Relaxed structures from a DFT study of interstitial Cl in InSb (F-43m)

They can include metastable forms and reference structures, such as a clean host or a free molecule. Learned potentials proposed many of the starting structures, and made any amorphous part.

A periodic cell (ClIn27Sb27, charge -1), relaxed in r2SCAN+rVV10:
55
Lattice="9.7811 0 -9.7811 0 9.7811 -9.7811 9.7811 9.7811 0" pbc="T T T"
Sb 14.678 14.667 -18.006
Sb 11.412 11.412 -17.931
Sb 17.929 17.927 -17.928
In 16.301 13.046 -16.294
In 13.069 16.282 -16.282
Sb 11.407 8.155 -14.671
Sb 14.671 11.349 -14.669
Sb 8.155 11.409 -14.669
Sb 11.336 14.672 -14.67
Cl 14.672 14.69 -14.667
Sb 18.004 14.672 -14.673
Sb 14.67 18.028 -14.68
In 16.275 16.29 -13.068
In 13.039 6.523 -13.038
In 9.776 9.773 -13.024
In 6.524 13.039 -13.038
In 13.046 13.05 -13.044
Sb 11.408 4.892 -11.407
Sb 8.138 8.137 -11.423
Sb 14.67 8.153 -11.406
Sb 4.894 11.409 -11.407
Sb 11.407 11.401 -11.411
Sb 17.931 11.411 -11.414
Sb 8.159 14.664 -11.404
Sb 11.417 17.925 -11.417
Sb 14.669 14.672 -11.335
In 6.522 3.259 -9.765
In 3.26 6.516 -9.755
In 9.781 6.539 -9.782
In 6.54 9.775 -9.785
In 13.022 9.773 -9.777
In 9.781 13.011 -9.78
In 9.785 19.556 -9.782
Sb 8.155 4.892 -8.155
Sb 4.892 8.158 -8.155
Sb 14.665 11.411 -8.162
Sb 11.402 14.664 -8.161
Sb 11.421 8.136 -8.142
Sb 8.154 11.399 -8.149
In 6.523 0.032 -6.529
In 9.765 3.258 -6.519
In 0.025 6.514 -6.522
In 6.525 6.524 -6.524
In 3.262 9.767 -6.518
In 9.792 9.771 -6.538
In 13.04 13.04 -6.526
Sb 4.891 4.892 -4.893
Sb 8.155 8.158 -4.893
Sb 11.406 11.412 -4.896
In 3.257 0.027 -3.26
In 0.018 3.258 -3.26
In 9.759 6.517 -3.26
In 6.519 9.764 -3.26
In 3.263 3.257 -0.016
In 6.526 6.515 -0.021

A periodic cell (ClIn27Sb27, charge +1), relaxed in r2SCAN+rVV10:
55
Lattice="9.7811 0 -9.7811 0 9.7811 -9.7811 9.7811 9.7811 0" pbc="T T T"
Sb 17.786 17.725 -17.904
Sb 14.631 14.612 -17.844
Sb 10.688 11.18 -17.217
In 19.54 16.254 -16.26
In 16.262 19.477 -16.311
In 12.906 9.757 -16.043
Sb 8.451 11.24 -14.958
Sb 14.661 11.415 -14.611
Sb 17.9 14.639 -14.626
Sb 14.647 17.945 -14.605
Sb 11.404 7.963 -14.527
Sb 11.478 14.83 -14.483
In 6.84 13.012 -13.36
In 9.81 9.698 -12.982
In 16.278 9.732 -13.008
In 13.052 13.028 -12.972
In 16.283 16.289 -13.014
Sb 5.168 11.433 -11.721
Sb 8.163 14.63 -11.453
Sb 11.324 4.85 -11.383
Sb 14.651 8.096 -11.378
Sb 8.085 8.172 -11.382
Sb 11.41 11.383 -11.392
Sb 17.879 11.406 -11.386
Sb 14.617 14.735 -11.355
Sb 11.349 18.08 -11.272
In 9.76 6.59 -9.77
In 6.468 9.849 -9.761
In 13.041 9.759 -9.76
In 9.797 13.045 -9.783
In 16.236 13.029 -9.79
In 6.44 16.153 -9.801
In 3.198 6.583 -9.731
In 19.306 9.732 -9.637
Cl 2.785 11.137 -9.421
Sb 7.956 5.065 -8.229
Sb 8.162 11.415 -8.155
Sb 11.392 8.166 -8.123
Sb 4.728 8.328 -8.121
Sb 14.671 11.382 -8.133
Sb 11.4 14.668 -8.132
In 3.274 3.265 -6.528
In 9.755 3.852 -6.509
In 13.033 6.574 -6.494
In 6.358 6.68 -6.54
In 9.745 9.78 -6.491
In 6.538 12.99 -6.492
Sb 4.945 4.86 -4.911
Sb 8.121 8.14 -4.88
Sb 11.409 11.412 -4.91
In 9.76 12.977 -3.264
In 3.216 0.04 -3.219
In 3.297 6.382 -3.18
In 9.768 6.658 -3.121
In 3.702 3.554 -0.452

A periodic cell (ClIn64Sb64, charge +1), relaxed in r2SCAN+rVV10:
129
Lattice="-13.0415 0 13.0415 0 13.0415 13.0415 -13.0415 13.0415 0" pbc="T T T"
In -9.8 9.804 0.013
In -6.508 3.27 3.241
In -9.854 12.878 3.512
Sb -14.537 14.609 4.75
Sb -8.11 8.141 4.841
Sb -4.845 4.88 4.853
Sb -11.467 11.216 5.045
In -16.165 16.28 6.379
In -9.759 3.271 6.495
In -6.478 6.524 6.475
In -13.04 13.008 6.549
In -6.528 13.038 6.521
In -9.775 16.298 6.545
In -9.721 9.655 6.58
Sb -17.786 14.65 7.998
Sb -8.129 4.923 8.102
Sb -4.869 8.152 8.123
Sb -8.146 11.389 8.144
Sb -11.409 14.66 8.148
Sb -14.639 17.92 8.101
Sb -11.431 8.107 8.161
Sb -14.704 11.407 8.156
In -6.284 3.355 9.54
In -3.218 6.527 9.731
In -9.781 0.06 9.802
In -9.775 6.525 9.76
In -19.566 9.797 9.777
In -13.03 9.798 9.756
In -6.503 9.77 9.76
In -16.313 13.048 9.795
In -9.77 13.03 9.768
In -3.269 13.039 9.779
In -13.026 16.311 9.766
Sb -20.915 14.726 11.132
Sb -11.456 4.931 11.37
Sb -8.138 8.142 11.393
Sb -14.678 8.179 11.377
Sb -17.96 11.434 11.421
Sb -11.408 11.416 11.399
Sb -4.887 11.39 11.402
Sb -14.659 14.679 11.39
Sb -8.141 14.663 11.393
Sb -11.403 17.932 11.405
Sb -17.888 17.967 11.382
Sb -14.627 21.183 11.366
In -9.29 3.655 12.547
In -19.581 6.549 13.045
In -6.507 6.524 13.03
In -13.035 6.598 13.031
In -3.327 9.652 12.976
In -16.299 9.807 13.019
In -9.756 9.795 13.009
In -6.515 13.031 13.023
In -19.588 13.096 13.038
In -13.033 13.054 13.027
In -16.286 16.311 13.011
In -9.766 16.296 13.022
In -3.291 16.3 13.028
In -13.041 19.551 13.036
In -0.262 12.877 13.105
Cl -23.261 14.493 13.466
Sb -14.745 4.999 14.604
Sb -17.964 8.216 14.649
Sb -17.909 14.677 14.649
Sb -11.405 8.204 14.658
Sb -14.671 11.432 14.654
Sb -8.145 11.416 14.66
Sb -21.267 11.498 14.679
Sb -11.403 14.679 14.655
Sb -4.893 14.661 14.662
Sb -14.674 17.928 14.665
Sb -8.149 17.931 14.659
Sb -21.156 17.971 14.714
Sb -17.949 21.146 14.686
Sb -11.411 21.18 14.665
Sb -14.833 24.255 14.721
Sb -25.038 14.28 15.247
In -13.08 3.589 16.333
In -16.343 6.608 16.292
In -9.78 6.596 16.288
In -13.039 9.826 16.296
In -6.504 9.798 16.282
In -19.595 9.859 16.266
In -3.294 13.008 16.291
In -16.295 13.05 16.3
In -9.775 13.054 16.285
In -19.554 16.252 16.29
In -13.035 16.302 16.286
In -16.325 19.512 16.314
In -9.78 19.553 16.294
In -13.068 22.741 16.323
Sb -14.662 8.186 17.917
Sb -17.933 11.428 17.923
Sb -11.399 11.434 17.926
Sb -21.218 14.668 17.937
Sb -14.668 14.683 17.924
Sb -8.138 14.679 17.911
Sb -17.965 17.898 17.945
Sb -11.412 17.929 17.924
Sb -21.169 21.222 17.928
Sb -24.392 18.039 18
Sb -14.702 21.13 17.956
Sb -17.944 24.449 17.954
In -13.038 6.606 19.597
In -16.294 9.805 19.552
In -9.764 9.809 19.554
In -6.542 13.047 19.563
In -13.045 13.05 19.552
In -16.311 16.283 19.567
In -13.059 19.513 19.579
In -19.575 19.561 19.563
In -16.309 22.801 19.561
Sb -14.666 11.428 21.192
Sb -17.947 14.668 21.198
Sb -11.394 14.68 21.163
Sb -14.691 17.9 21.22
Sb -21.206 17.952 21.205
Sb -17.947 21.189 21.196
Sb -24.436 21.258 21.218
Sb -21.208 24.479 21.215
In -19.567 16.316 22.819
In -13.034 16.255 22.81
In -22.832 19.591 22.834
In -16.314 19.561 22.825
In -13.007 9.86 22.853
Sb -14.684 14.669 24.47
Sb -17.953 17.951 24.459
Sb -21.205 21.227 24.458
Sb -24.463 24.542 24.522

A periodic cell (ClIn27Sb27, charge +1), relaxed in r2SCAN+rVV10:
55
Lattice="9.7811 0 -9.7811 0 9.7811 -9.7811 9.7811 9.7811 0" pbc="T T T"
In 9.746 9.812 -19.483
Sb 14.681 14.556 -18.084
Sb 17.907 17.901 -17.924
Sb 11.313 11.375 -17.741
In 19.532 16.29 -16.272
In 12.997 9.731 -16.177
In 9.743 13.075 -16.196
Sb 14.692 17.825 -14.802
Sb 8.136 11.373 -14.651
Sb 14.665 11.404 -14.651
Sb 17.869 14.64 -14.702
Sb 11.47 14.717 -14.677
Sb 11.341 8.108 -14.584
In 13.027 6.514 -12.979
In 9.747 9.785 -12.958
In 19.496 13.039 -13.046
In 13.045 13.052 -13.039
In 16.269 16.27 -13.045
In 10.094 16.576 -13.045
Sb 11.382 4.834 -11.42
Sb 8.097 8.106 -11.402
Sb 14.673 8.159 -11.414
Sb 11.415 11.421 -11.409
Sb 17.924 11.404 -11.383
Sb 14.663 14.661 -11.388
Sb 8.468 14.962 -11.418
Sb 11.621 18.153 -11.269
Cl 6.212 12.486 -11.197
Sb 4.333 10.783 -11.081
In 6.518 3.259 -9.758
In 9.76 6.477 -9.793
In 13.016 9.76 -9.788
In 9.743 13.01 -9.805
In 12.824 3.151 -9.689
In 3.275 6.481 -9.723
In 6.446 9.509 -9.612
Sb 11.393 8.112 -8.185
Sb 8.068 11.358 -8.22
Sb 14.646 11.4 -8.173
Sb 11.344 14.667 -8.159
Sb 8.146 4.871 -8.117
Sb 4.834 8 -7.931
In 13.072 6.419 -6.677
In 9.7 9.729 -6.612
In 16.283 9.791 -6.556
In 6.48 12.997 -6.557
In 13.007 13.026 -6.579
In 6.549 6.438 -6.406
Sb 11.273 11.446 -5.011
Sb 4.804 4.855 -4.868
Sb 8.181 8.147 -4.854
In 7.004 3.778 -3.587
In 13.002 9.767 -3.64
In 6.533 9.787 -3.253
In 6.539 6.514 -0.058

A periodic cell (ClIn27Sb27, charge +1), relaxed in r2SCAN+rVV10:
55
Lattice="9.7811 0 -9.7811 0 9.7811 -9.7811 9.7811 9.7811 0" pbc="T T T"
Sb 17.891 17.983 -17.98
Sb 11.421 11.329 -17.909
Sb 14.645 14.654 -17.939
In 9.812 12.994 -16.269
In 13.022 16.272 -16.305
In 19.38 16.284 -16.339
Sb 11.883 7.651 -15.172
Sb 14.636 11.348 -14.717
Sb 7.957 11.554 -14.697
Sb 17.873 14.622 -14.672
Sb 11.391 14.668 -14.66
Sb 14.638 17.931 -14.7
Cl 11.182 9.91 -14.357
In 12.997 12.987 -13.079
In 16.226 16.273 -13.092
In 13.073 6.476 -12.902
In 9.327 10.303 -12.616
Sb 8.229 8.028 -11.515
Sb 14.643 14.614 -11.46
Sb 11.401 4.835 -11.375
Sb 14.667 8.219 -11.416
Sb 4.892 11.418 -11.43
Sb 17.934 11.412 -11.442
Sb 8.114 14.718 -11.403
Sb 11.423 17.929 -11.436
Sb 11.384 11.586 -11.224
In 6.687 9.807 -9.96
In 16.243 6.533 -9.78
In 12.999 9.795 -9.769
In 16.317 13.052 -9.815
In 13.057 16.288 -9.836
In 9.82 6.494 -9.734
In 3.248 12.977 -9.749
In 9.748 13.217 -9.654
Sb 5.136 8.077 -8.411
Sb 8.15 11.431 -8.173
Sb 14.669 11.434 -8.188
Sb 8.19 4.829 -8.149
Sb 11.412 8.153 -8.136
Sb 11.45 14.766 -8.082
In 3.554 9.701 -6.835
In 6.576 6.505 -6.557
In 9.77 9.8 -6.541
In 16.257 9.783 -6.533
In 6.474 12.998 -6.538
In 13.044 13.02 -6.533
Sb 4.838 4.964 -4.946
Sb 8.161 8.151 -4.918
Sb 11.41 11.41 -4.908
In 3.262 0.01 -3.273
In 6.399 3.396 -3.25
In 9.764 6.534 -3.257
In 6.541 9.793 -3.308
In 9.789 13.039 -3.286
In 9.796 9.787 -0.046

A periodic cell (ClIn27Sb27, charge +1), relaxed in r2SCAN+rVV10:
55
Lattice="9.7811 0 -9.7811 0 9.7811 -9.7811 9.7811 9.7811 0" pbc="T T T"
Sb 11.179 11.542 -17.979
Sb 14.671 14.63 -17.942
Sb 17.942 17.914 -17.945
In 12.962 10.1 -16.412
In 16.365 13.109 -16.288
In 13.056 16.245 -16.291
In 16.32 19.528 -16.298
Sb 11.583 8.221 -14.759
Sb 14.75 11.427 -14.707
Sb 11.4 14.621 -14.681
Sb 18.025 14.748 -14.711
Sb 14.663 17.915 -14.687
Sb 8.14 11.326 -14.594
In 6.568 6.552 -13.083
In 9.954 9.772 -13.099
In 13.096 13.033 -13.072
In 19.542 13.044 -13.058
In 9.74 16.208 -13.057
In 6.573 12.711 -12.707
Sb 8.342 8.097 -11.509
Sb 17.878 11.393 -11.492
Sb 14.717 14.701 -11.471
Sb 11.289 17.933 -11.512
Sb 11.409 4.887 -11.45
Sb 14.703 8.082 -11.415
Sb 11.49 11.426 -11.408
Sb 8.186 14.576 -11.34
Sb 4.765 11.103 -11.129
In 3.321 6.673 -9.981
In 12.972 3.27 -9.763
In 13.088 9.746 -9.813
In 19.495 9.779 -9.836
In 7.117 9.866 -9.765
In 16.235 12.972 -9.838
In 6.548 16.249 -9.765
In 9.837 6.489 -9.747
In 10.05 13.188 -9.729
Sb 4.675 8.918 -8.826
Sb 8.069 4.868 -8.237
Sb 11.474 8.116 -8.158
Sb 14.679 11.362 -8.142
Sb 11.655 14.847 -8.133
Sb 8.416 11.596 -8.049
Cl 4.622 7.219 -6.714
In 3.33 3.261 -6.512
In 9.621 3.31 -6.461
In 0.111 6.608 -6.544
In 9.87 9.722 -6.51
In 6.775 6.03 -6.081
Sb 8.19 8.118 -4.908
Sb 11.424 11.438 -4.898
Sb 4.947 4.535 -4.559
In 3.303 6.49 -3.296
In 6.499 9.696 -3.304
In 12.995 9.744 -3.304

A periodic cell (ClIn27Sb27, charge +1), relaxed in HSE06:
55
Lattice="9.7811 0 -9.7811 0 9.7811 -9.7811 9.7811 9.7811 0" pbc="T T T"
Sb 14.648 14.628 -17.853
Sb 17.798 17.738 -17.895
Sb 10.685 11.149 -17.219
In 19.535 16.242 -16.259
In 16.259 19.483 -16.314
In 12.913 9.748 -16.041
Sb 8.439 11.24 -14.951
Sb 14.654 11.416 -14.607
Sb 17.894 14.633 -14.623
Sb 14.65 17.944 -14.608
Sb 11.39 7.971 -14.538
Sb 11.473 14.827 -14.493
In 6.83 13.014 -13.351
In 9.81 9.703 -12.985
In 16.272 9.737 -13.006
In 13.046 13.03 -12.97
In 16.282 16.287 -13.012
Sb 5.16 11.435 -11.707
Sb 8.166 14.634 -11.452
Sb 11.337 4.863 -11.399
Sb 14.651 8.094 -11.381
Sb 8.091 8.171 -11.386
Sb 11.407 11.383 -11.389
Sb 17.871 11.41 -11.385
Sb 14.618 14.731 -11.357
Sb 11.358 18.069 -11.28
In 9.766 6.587 -9.774
In 6.475 9.845 -9.762
In 13.041 9.758 -9.764
In 9.793 13.044 -9.782
In 16.235 13.032 -9.782
In 6.456 16.17 -9.801
In 3.2 6.578 -9.727
In 19.302 9.721 -9.654
Cl 2.787 11.153 -9.39
Sb 7.967 5.064 -8.224
Sb 8.161 11.416 -8.152
Sb 11.393 8.168 -8.125
Sb 4.736 8.322 -8.123
Sb 14.664 11.385 -8.134
Sb 11.399 14.664 -8.13
In 3.27 3.262 -6.524
In 9.754 3.826 -6.508
In 13.035 6.575 -6.496
In 6.369 6.679 -6.536
In 9.747 9.782 -6.491
In 6.532 12.986 -6.492
Sb 4.944 4.862 -4.916
Sb 8.12 8.15 -4.875
Sb 11.407 11.414 -4.905
In 9.759 12.978 -3.26
In 3.22 0.041 -3.223
In 3.298 6.397 -3.201
In 9.767 6.654 -3.13
In 3.697 3.554 -0.442

A periodic cell (ClIn27Sb27, charge -1), relaxed in HSE06:
55
Lattice="9.7811 0 -9.7811 0 9.7811 -9.7811 9.7811 9.7811 0" pbc="T T T"
Sb 14.678 14.667 -18.006
Sb 11.412 11.412 -17.931
Sb 17.929 17.927 -17.928
In 16.301 13.046 -16.294
In 13.069 16.282 -16.282
Sb 11.407 8.155 -14.671
Sb 14.671 11.349 -14.669
Sb 8.155 11.409 -14.669
Sb 11.336 14.672 -14.67
Cl 14.672 14.69 -14.667
Sb 18.004 14.672 -14.673
Sb 14.67 18.028 -14.68
In 16.275 16.29 -13.068
In 13.039 6.523 -13.038
In 9.776 9.773 -13.024
In 6.524 13.039 -13.038
In 13.046 13.05 -13.044
Sb 11.408 4.892 -11.407
Sb 8.138 8.137 -11.423
Sb 14.67 8.153 -11.406
Sb 4.894 11.409 -11.407
Sb 11.407 11.401 -11.411
Sb 17.931 11.411 -11.414
Sb 8.159 14.664 -11.404
Sb 11.417 17.925 -11.417
Sb 14.669 14.672 -11.335
In 6.522 3.259 -9.765
In 3.26 6.516 -9.755
In 9.781 6.539 -9.782
In 6.54 9.775 -9.785
In 13.022 9.773 -9.777
In 9.781 13.011 -9.78
In 9.785 19.556 -9.782
Sb 8.155 4.892 -8.155
Sb 4.892 8.158 -8.155
Sb 14.665 11.411 -8.162
Sb 11.402 14.664 -8.161
Sb 11.421 8.136 -8.142
Sb 8.154 11.399 -8.149
In 6.523 0.032 -6.529
In 9.765 3.258 -6.519
In 0.025 6.514 -6.522
In 6.525 6.524 -6.524
In 3.262 9.767 -6.518
In 9.792 9.771 -6.538
In 13.04 13.04 -6.526
Sb 4.891 4.892 -4.893
Sb 8.155 8.158 -4.893
Sb 11.406 11.412 -4.896
In 3.257 0.027 -3.26
In 0.018 3.258 -3.26
In 9.759 6.517 -3.26
In 6.519 9.764 -3.26
In 3.263 3.257 -0.016
In 6.526 6.515 -0.021

A periodic cell (ClIn27Sb27, net moment 1 μB), relaxed in HSE06:
55
Lattice="9.7811 0 -9.7811 0 9.7811 -9.7811 9.7811 9.7811 0" pbc="T T T"
Sb 14.68 14.663 -18.003
Sb 11.413 11.407 -17.93
Sb 17.928 17.921 -17.928
In 16.302 13.046 -16.3
In 13.077 16.302 -16.275
Sb 11.409 8.15 -14.67
Sb 14.673 11.347 -14.671
Sb 8.16 11.406 -14.666
Sb 11.346 14.666 -14.666
Cl 14.675 14.7 -14.668
Sb 18.001 14.666 -14.68
Sb 14.671 18.036 -14.675
In 16.267 16.302 -13.071
In 13.039 6.525 -13.037
In 9.773 9.773 -13.022
In 6.524 13.045 -13.038
In 13.046 13.047 -13.041
Sb 11.407 4.885 -11.408
Sb 8.138 8.126 -11.424
Sb 14.67 8.149 -11.409
Sb 4.896 11.405 -11.403
Sb 11.408 11.389 -11.412
Sb 17.932 11.405 -11.413
Sb 8.162 14.653 -11.402
Sb 11.416 17.92 -11.417
Sb 14.663 14.665 -11.339
In 6.521 3.265 -9.766
In 3.255 6.524 -9.754
In 9.78 6.54 -9.782
In 0.003 9.78 -9.78
In 6.541 9.775 -9.788
In 13.02 9.773 -9.776
In 9.781 13.004 -9.78
Sb 8.155 4.885 -8.154
Sb 4.892 8.15 -8.154
Sb 8.153 11.388 -8.151
Sb 14.663 11.406 -8.165
Sb 11.4 14.652 -8.161
Sb 11.42 8.128 -8.143
In 6.527 0.047 -6.53
In 3.262 3.266 -6.524
In 9.769 3.266 -6.517
In 0.026 6.526 -6.525
In 6.525 6.526 -6.525
In 3.263 9.772 -6.518
In 9.79 9.772 -6.539
Sb 4.891 4.887 -4.891
Sb 8.154 8.149 -4.893
Sb 11.401 11.407 -4.9
In 3.252 0.044 -3.256
In 0.015 3.266 -3.263
In 9.759 6.524 -3.256
In 6.52 9.77 -3.261
In 3.262 3.265 -0.014
In 6.528 6.523 -0.025

A periodic cell (ClIn27Sb27, charge +1), relaxed in DD-RSH-CAM:
55
Lattice="9.7811 0 -9.7811 0 9.7811 -9.7811 9.7811 9.7811 0" pbc="T T T"
Sb 17.794 17.734 -17.898
Sb 14.639 14.62 -17.845
Sb 10.689 11.162 -17.223
In 19.536 16.245 -16.26
In 16.259 19.482 -16.313
In 12.909 9.753 -16.042
Sb 8.453 11.24 -14.965
Sb 14.657 11.416 -14.609
Sb 17.895 14.634 -14.624
Sb 14.649 17.946 -14.604
Sb 11.393 7.967 -14.534
Sb 11.478 14.83 -14.484
In 6.841 13.01 -13.361
In 9.809 9.702 -12.985
In 16.273 9.736 -13.007
In 13.049 13.027 -12.969
In 16.282 16.287 -13.012
Sb 5.165 11.434 -11.714
Sb 8.162 14.632 -11.455
Sb 11.329 4.856 -11.392
Sb 14.651 8.095 -11.381
Sb 8.087 8.173 -11.384
Sb 11.406 11.383 -11.39
Sb 17.873 11.41 -11.387
Sb 14.617 14.733 -11.356
Sb 11.358 18.074 -11.274
In 9.764 6.589 -9.773
In 6.471 9.847 -9.761
In 13.042 9.758 -9.764
In 9.793 13.045 -9.783
In 16.234 13.029 -9.785
In 6.449 16.161 -9.801
In 3.2 6.579 -9.727
In 19.304 9.725 -9.65
Cl 2.79 11.144 -9.394
Sb 7.958 5.068 -8.229
Sb 8.163 11.415 -8.154
Sb 11.393 8.17 -8.124
Sb 4.729 8.329 -8.125
Sb 14.665 11.384 -8.133
Sb 11.399 14.664 -8.13
In 3.272 3.263 -6.524
In 9.756 3.842 -6.51
In 13.034 6.577 -6.495
In 6.362 6.683 -6.538
In 9.745 9.781 -6.49
In 6.536 12.985 -6.492
Sb 4.947 4.86 -4.913
Sb 8.12 8.145 -4.876
Sb 11.409 11.413 -4.908
In 9.759 12.976 -3.263
In 3.218 0.042 -3.219
In 3.298 6.389 -3.194
In 9.768 6.657 -3.124
In 3.694 3.547 -0.44

A periodic cell (ClIn27Sb27, charge -1), relaxed in DD-RSH-CAM:
55
Lattice="9.7811 0 -9.7811 0 9.7811 -9.7811 9.7811 9.7811 0" pbc="T T T"
Sb 14.678 14.667 -18.006
Sb 11.412 11.412 -17.931
Sb 17.929 17.927 -17.928
In 16.301 13.046 -16.294
In 13.069 16.282 -16.282
Sb 11.407 8.155 -14.671
Sb 14.671 11.349 -14.669
Sb 8.155 11.409 -14.669
Sb 11.336 14.672 -14.67
Cl 14.672 14.69 -14.667
Sb 18.004 14.672 -14.673
Sb 14.67 18.028 -14.68
In 16.275 16.29 -13.068
In 13.039 6.523 -13.038
In 9.776 9.773 -13.024
In 6.524 13.039 -13.038
In 13.046 13.05 -13.044
Sb 11.408 4.892 -11.407
Sb 8.138 8.137 -11.423
Sb 14.67 8.153 -11.406
Sb 4.894 11.409 -11.407
Sb 11.407 11.401 -11.411
Sb 17.931 11.411 -11.414
Sb 8.159 14.664 -11.404
Sb 11.417 17.925 -11.417
Sb 14.669 14.672 -11.335
In 6.522 3.259 -9.765
In 3.26 6.516 -9.755
In 9.781 6.539 -9.782
In 6.54 9.775 -9.785
In 13.022 9.773 -9.777
In 9.781 13.011 -9.78
In 9.785 19.556 -9.782
Sb 8.155 4.892 -8.155
Sb 4.892 8.158 -8.155
Sb 14.665 11.411 -8.162
Sb 11.402 14.664 -8.161
Sb 11.421 8.136 -8.142
Sb 8.154 11.399 -8.149
In 6.523 0.032 -6.529
In 9.765 3.258 -6.519
In 0.025 6.514 -6.522
In 6.525 6.524 -6.524
In 3.262 9.767 -6.518
In 9.792 9.771 -6.538
In 13.04 13.04 -6.526
Sb 4.891 4.892 -4.893
Sb 8.155 8.158 -4.893
Sb 11.406 11.412 -4.896
In 3.257 0.027 -3.26
In 0.018 3.258 -3.26
In 9.759 6.517 -3.26
In 6.519 9.764 -3.26
In 3.263 3.257 -0.016
In 6.526 6.515 -0.021

A periodic cell (ClIn27Sb27, net moment 1 μB), relaxed in DD-RSH-CAM:
55
Lattice="9.7811 0 -9.7811 0 9.7811 -9.7811 9.7811 9.7811 0" pbc="T T T"
Sb 14.68 14.663 -18.003
Sb 11.413 11.407 -17.93
Sb 17.928 17.921 -17.928
In 16.302 13.046 -16.3
In 13.077 16.302 -16.275
Sb 11.409 8.15 -14.67
Sb 14.673 11.347 -14.671
Sb 8.16 11.406 -14.666
Sb 11.346 14.666 -14.666
Cl 14.675 14.7 -14.668
Sb 18.001 14.666 -14.68
Sb 14.671 18.036 -14.675
In 16.267 16.302 -13.071
In 13.039 6.525 -13.037
In 9.773 9.773 -13.022
In 6.524 13.045 -13.038
In 13.046 13.047 -13.041
Sb 11.407 4.885 -11.408
Sb 8.138 8.126 -11.424
Sb 14.67 8.149 -11.409
Sb 4.896 11.405 -11.403
Sb 11.408 11.389 -11.412
Sb 17.932 11.405 -11.413
Sb 8.162 14.653 -11.402
Sb 11.416 17.92 -11.417
Sb 14.663 14.665 -11.339
In 6.521 3.265 -9.766
In 3.255 6.524 -9.754
In 9.78 6.54 -9.782
In 0.003 9.78 -9.78
In 6.541 9.775 -9.788
In 13.02 9.773 -9.776
In 9.781 13.004 -9.78
Sb 8.155 4.885 -8.154
Sb 4.892 8.15 -8.154
Sb 8.153 11.388 -8.151
Sb 14.663 11.406 -8.165
Sb 11.4 14.652 -8.161
Sb 11.42 8.128 -8.143
In 6.527 0.047 -6.53
In 3.262 3.266 -6.524
In 9.769 3.266 -6.517
In 0.026 6.526 -6.525
In 6.525 6.526 -6.525
In 3.263 9.772 -6.518
In 9.79 9.772 -6.539
Sb 4.891 4.887 -4.891
Sb 8.154 8.149 -4.893
Sb 11.401 11.407 -4.9
In 3.252 0.044 -3.256
In 0.015 3.266 -3.263
In 9.759 6.524 -3.256
In 6.52 9.77 -3.261
In 3.262 3.265 -0.014
In 6.528 6.523 -0.025
